NiSnSb2 (P3m1)

The starting structure is that of GaSb (P6_3mc), with Ga replaced by equal parts of Ni and Sn in one ordered arrangement.

How was it computed?
r2SCAN: meta-GGA DFT (VASP), gave the structure
HSE06: hybrid DFT (VASP), at the r2SCAN geometry
PBEsol: plane-wave DFT (VASP), relaxed for itself
MACE-MPA-0: machine-learned potential, relaxed for itself

Computing times, on virtual CPUs of a shared Intel Xeon server
Method | k-points | One run
r2SCAN (VASP) | 11×11×5 | not given
PBEsol (VASP) | 11×11×5 | not given
rSCAN (GPAW) | 11×11×5 | 2.3 min on 8 CPUs
TASK (VASP) | 11×11×5 | not given
HSE06 (VASP) | 10×10×4 | not given
MACE-MPA-0 | n/a | under 1 s on 1 CPU
PBEsol+DMFT (w2dynamics) | 10×10×4 | not given
One run is the wall time to compute the 4-atom cell from scratch, at fixed geometry with those k-points, plus any analysis of its bands, orbitals and charges, which differs between methods. HSE06 (VASP) takes its exact exchange from every second k-point along each axis. DMFT's k-points and times are for primitive cells, which can have fewer atoms, and one run covers its bands and all the iterations of its loop.

The properties listed below are for a state with no moment on Ni. Optical values are for the mean permittivity over polarisations, from direct transitions, broadened by 0.1 eV or more, and lack excitons, local fields and phonons. They have a k-mesh of their own (20×20×10), which can leave them a few per cent off. Free electrons have Gaussian fillings of 0.2 eV here, and an assumed damping of 0.1 eV. In tests on known metals, the reflectance of orange or red light was typically 5 points off, but up to 30 in coloured ones such as copper and gold. In tests on known crystals, the index and extinction at 193 nm were typically 0.1 off, and at times 0.6. HSE06 tends to make a metal's bands too wide and its moments too large, so a GGA is often nearer to measurement. The density of states is a broadened average over interpolated bands, and can be 20% or more from the value at the Fermi level itself. The k-mesh alone can make changes of about 3% in the density of states, so its trend here is hardly resolved.

Where are the atoms?
The crystal is trigonal, P3m1 (No. 156), with a = 4.145 Å, c = 7.565 Å. Its sites are Ni 1a (0, 0, 0.999); Sn 1b (1/3, 2/3, 0.522); Sb 1b (1/3, 2/3, 0.903), 1a (0, 0, 0.326).

What does the calculation predict?
Property | Method and value
Formation energy (eV/atom) | r2SCAN gives 0.103, PBEsol gives 0.123, MACE-MPA-0 gives 0.074
Volume per atom (Å³) | r2SCAN gives 28.14, PBEsol gives 27.42, MACE-MPA-0 gives 28.84
Reflectance at 589 nm (%) | r2SCAN gives 52.3, PBEsol gives 54.1
Refractive index at 589 nm | r2SCAN gives 2.80, PBEsol gives 2.58
Extinction coefficient at 193 nm | r2SCAN gives 1.97, PBEsol gives 1.92
Bulk modulus (GPa) | MACE-MPA-0 gives 51
Density of states within 0.4 eV of E_F (states/eV per atom) | r2SCAN gives 0.57, HSE06 gives 0.37, PBEsol gives 0.57

It has no band gap in r2SCAN, and the states at the Fermi level are mainly Ni d and Sb p. It has none in HSE06 either. Dynamical mean-field theory (PBEsol+DMFT in w2dynamics; U = 8.5 eV and J = 0.93 eV on Ni d; a static U of 2 eV on Sb p) describes the paramagnet at 600 K. Such results depend on U and J, and some true Mott insulators stay metals. The paramagnet is a Fermi liquid. It has a mass enhancement of 1.3 and no large unscreened d moment.

What is known of its stability?
At 0 K, MACE-MPA-0 finds no imaginary vibration in a supercell of 16 atoms. In r2SCAN it is unstable against its elements.